Mn21B6Sn2 (Fm-3m)

The starting structure is that of Ni21In2B6 (Fm-3m), with Ni replaced by Mn, and In replaced by Sn.

Method
VASP relaxed the atoms and the lattice in PBE, with PBE PAW potentials (B, Mn_pv, Sn_d), a 520 eV cutoff, Gaussian smearing of 0.1 eV and 4×4×4 k-points along the computed cell's own vectors. The spins are collinear and spin–orbit coupling is left out, so no moment has an orbital part. An atom's moment is the part within a sphere round it, so the atoms' moments needn't add up to the cell's. In a test, such moments on V to Ni lay typically 0.2 to 0.4 μB from measured ordered moments.

Computing times, on virtual CPUs of a shared server
Method | k-points | Work | Runs | Total CPU time
PBE (VASP) | 4×4×4 | 1 cell of 29 atoms, relaxed | 3 | 2.2 h
A total includes any relaxation, mostly from another method's geometry, and further runs for band edges, spin states, other properties or references, whose cells and meshes can differ.

The PBE formation energy is against the pure elements, each relaxed by the same method, and has no fitted corrections. In a test on known compounds, such values lay typically 0.05 eV per atom from measured enthalpies, and over 0.18 in one case of ten. It doesn't show whether the crystal is stable against other compounds.

Results
Property | Method and value
Net spin moment of the 29-atom cell | PBE gives 21.84 μB
Formation energy | PBE gives −0.135 eV/atom
Volume | PBE gives 10.55 Å³ per atom

In PBE the state given has parallel spins, and no gap or one of under 0.1 eV. Its spins started with sizes of 4 μB on Mn. The crystal was relaxed from a start with parallel spins. No other order was tried, so the true one is left open. The relaxation kept the symmetry of the atoms and their starting spins. Any distortions of under 0.02 Å were then averaged out.

Structure
The crystal is cubic (Fm-3m). Its 29-atom cell in extended XYZ format, in Å:
29
Lattice="0 5.3475 5.3475 5.3475 0 5.3475 5.3475 5.3475 0" pbc="T T T"
B 5.347 5.347 7.809
B 5.347 7.809 5.347
B 7.809 5.347 5.347
B 5.347 5.347 2.886
B 5.347 2.886 5.347
B 2.886 5.347 5.347
Mn 4.143 6.552 6.552
Mn 6.552 4.143 4.143
Mn 6.552 6.552 6.552
Mn 4.143 4.143 6.552
Mn 6.552 4.143 6.552
Mn 1.83 3.517 5.347
Mn 5.347 3.517 1.83
Mn 4.143 4.143 4.143
Mn 1.83 1.83 0
Mn 3.517 3.517 0
Mn 1.83 0 1.83
Mn 1.83 5.347 3.517
Mn 0 1.83 1.83
Mn 3.517 0 3.517
Mn 3.517 5.347 1.83
Mn 5.347 1.83 3.517
Mn 3.517 1.83 5.347
Mn 4.143 6.552 4.143
Mn 0 0 0
Mn 0 3.517 3.517
Mn 6.552 6.552 4.143
Sn 2.674 2.674 2.674
Sn 8.021 8.021 8.021

Spin moments in μB, in the same order of atoms:
PBE: −0.08 −0.08 −0.08 −0.08 −0.08 −0.08 1.26 1.26 1.26 1.26 1.26 0.82 0.82 1.26 0.82 0.82 0.82 0.82 0.82 0.82 0.82 0.82 0.82 1.26 2.23 0.82 1.26 −0.04 −0.04